Relaxed structures: MnCu2In

In MnCu2In, one Mn atom in 8 was replaced by Mg, Ti or Re. All runs used one cell of 32 atoms, in which the atoms and the lattice relaxed.

MnCu2In (Fm-3m), spin-polarized, relaxed in r2SCAN:
{"group": "Fm-3m", "cell": {"a": 6.168}, "sites": [["Cu", "8c", 0.25, 0.25, 0.25], ["In", "4b", 0, 0, 0.5], ["Mn", "4a", 0, 0, 0]]}

MnCu2In (Fm-3m), spin-polarized, relaxed in r2SCAN+rVV10:
{"group": "Fm-3m", "cell": {"a": 6.138}, "sites": [["Cu", "8c", 0.25, 0.25, 0.25], ["In", "4b", 0, 0, 0.5], ["Mn", "4a", 0, 0, 0]]}

Mg substituting for Mn in MnCu2In (Fm-3m), 1 in 8, spin-polarized, relaxed in r2SCAN:
{"group": "Fm-3m", "cell": {"a": 12.382}, "sites": [["Cu", "32f", 0.1255, 0.1255, 0.3745], ["Cu", "32f", 0.1271, 0.1271, 0.1271], ["In", "8c", 0.25, 0.25, 0.25], ["In", "24e", 0, 0, 0.2509], ["Mg", "4a", 0, 0, 0], ["Mn", "4b", 0, 0, 0.5], ["Mn", "24d", 0, 0.25, 0.25]]}

Mg substituting for Mn in MnCu2In (Fm-3m), 1 in 8, spin-polarized, relaxed in PBEsol:
{"group": "Fm-3m", "cell": {"a": 12.218}, "sites": [["Cu", "32f", 0.1252, 0.1252, 0.3748], ["Cu", "32f", 0.1273, 0.1273, 0.1273], ["In", "8c", 0.25, 0.25, 0.25], ["In", "24e", 0, 0, 0.2509], ["Mg", "4a", 0, 0, 0], ["Mn", "4b", 0, 0, 0.5], ["Mn", "24d", 0, 0.25, 0.25]]}

Mg substituting for Mn in MnCu2In (Fm-3m), 1 in 8, spin-polarized, relaxed in r2SCAN+rVV10:
{"group": "Fm-3m", "cell": {"a": 12.321}, "sites": [["Cu", "32f", 0.1254, 0.1254, 0.3746], ["Cu", "32f", 0.127, 0.127, 0.127], ["In", "8c", 0.25, 0.25, 0.25], ["In", "24e", 0, 0, 0.2509], ["Mg", "4a", 0, 0, 0], ["Mn", "4b", 0, 0, 0.5], ["Mn", "24d", 0, 0.25, 0.25]]}

Ti substituting for Mn in MnCu2In (Fm-3m), 1 in 8, spin-polarized, relaxed in r2SCAN:
{"group": "Fm-3m", "cell": {"a": 12.364}, "sites": [["Cu", "32f", 0.1248, 0.1248, 0.3752], ["Cu", "32f", 0.1254, 0.1254, 0.1254], ["In", "8c", 0.25, 0.25, 0.25], ["In", "24e", 0, 0, 0.2497], ["Mn", "4b", 0, 0, 0.5], ["Mn", "24d", 0, 0.25, 0.25], ["Ti", "4a", 0, 0, 0]]}

Ti substituting for Mn in MnCu2In (Fm-3m), 1 in 8, spin-polarized, relaxed in PBEsol:
{"group": "Fm-3m", "cell": {"a": 12.208}, "sites": [["Cu", "32f", 0.1246, 0.1246, 0.3754], ["Cu", "32f", 0.1261, 0.1261, 0.1261], ["In", "8c", 0.25, 0.25, 0.25], ["In", "24e", 0, 0, 0.2499], ["Mn", "4b", 0, 0, 0.5], ["Mn", "24d", 0, 0.25, 0.25], ["Ti", "4a", 0, 0, 0]]}

Ti substituting for Mn in MnCu2In (Fm-3m), 1 in 8, spin-polarized, relaxed in r2SCAN+rVV10:
{"group": "Fm-3m", "cell": {"a": 12.304}, "sites": [["Cu", "32f", 0.1248, 0.1248, 0.3752], ["Cu", "32f", 0.1254, 0.1254, 0.1254], ["In", "8c", 0.25, 0.25, 0.25], ["In", "24e", 0, 0, 0.2497], ["Mn", "4b", 0, 0, 0.5], ["Mn", "24d", 0, 0.25, 0.25], ["Ti", "4a", 0, 0, 0]]}

Re substituting for Mn in MnCu2In (Fm-3m), 1 in 8, spin-polarized, relaxed in r2SCAN:
{"group": "Fm-3m", "cell": {"a": 12.327}, "sites": [["Cu", "32f", 0.1247, 0.1247, 0.1247], ["Cu", "32f", 0.1251, 0.1251, 0.3749], ["In", "8c", 0.25, 0.25, 0.25], ["In", "24e", 0, 0, 0.2494], ["Mn", "4b", 0, 0, 0.5], ["Mn", "24d", 0, 0.25, 0.25], ["Re", "4a", 0, 0, 0]]}

Re substituting for Mn in MnCu2In (Fm-3m), 1 in 8, spin-polarized, relaxed in PBEsol:
{"group": "Fm-3m", "cell": {"a": 12.19}, "sites": [["Cu", "32f", 0.1248, 0.1248, 0.3752], ["Cu", "32f", 0.1258, 0.1258, 0.1258], ["In", "8c", 0.25, 0.25, 0.25], ["In", "24e", 0, 0, 0.2489], ["Mn", "4b", 0, 0, 0.5], ["Mn", "24d", 0, 0.25, 0.25], ["Re", "4a", 0, 0, 0]]}

Re substituting for Mn in MnCu2In (Fm-3m), 1 in 8, spin-polarized, relaxed in r2SCAN+rVV10:
{"group": "Fm-3m", "cell": {"a": 12.269}, "sites": [["Cu", "32f", 0.125, 0.125, 0.125], ["Cu", "32f", 0.125, 0.125, 0.375], ["In", "8c", 0.25, 0.25, 0.25], ["In", "24e", 0, 0, 0.2493], ["Mn", "4b", 0, 0, 0.5], ["Mn", "24d", 0, 0.25, 0.25], ["Re", "4a", 0, 0, 0]]}
